RhCu3 (Cmme)

This crystal was modelled from CoCu3 (Cmme; itself made from Cu by substitution) by replacing Co by Rh.

We optimised the atoms and lattice with plane-wave PBEsol in VASP, keeping the symmetry. For comparison we relaxed it with the machine-learned potential PET-OMat-S.

Computing times, on virtual CPUs of a shared server
Method | k-points | One run
PBEsol (VASP) | 15×15×2 | 87 s on 8 CPUs
PET-OMat-S | n/a | under 1 s on 1 CPU
One run is the wall time to compute the 8-atom cell from scratch, at fixed geometry with those k-points, plus any analysis of its bands, orbitals and charges, which differs between methods.

A machine-learned potential finds that this structure, once disturbed, distorts and gains at least 69 meV per atom. The density of states is a broadened average over interpolated bands, and can be 20% or more from the value at the Fermi level itself.

Orthorhombic, Cmme (No. 67), with a = 2.652 Å, b = 4.338 Å, c = 17.000 Å
Rh 4g (0, 1/4, 0.4324)
Cu 4g (0, 1/4, 0.6968), 4g (0, 1/4, 0.1822), 4g (0, 3/4, 0.0608)

Method | Formation energy (eV/atom) | Volume per atom (Å³) | Density of states at E_F (states/eV per atom)
PBEsol | 0.123 | 12.22 | 0.71
PET-OMat-S | 0.110 | 12.70 | n/a

It has no band gap in PBEsol, and the states at the Fermi level are mainly Rh d.

At 0 K, PET-OMat-S finds it unstable, with imaginary vibration at the zone centre (down to 87i cm⁻¹). In PBEsol it is unstable against its elements.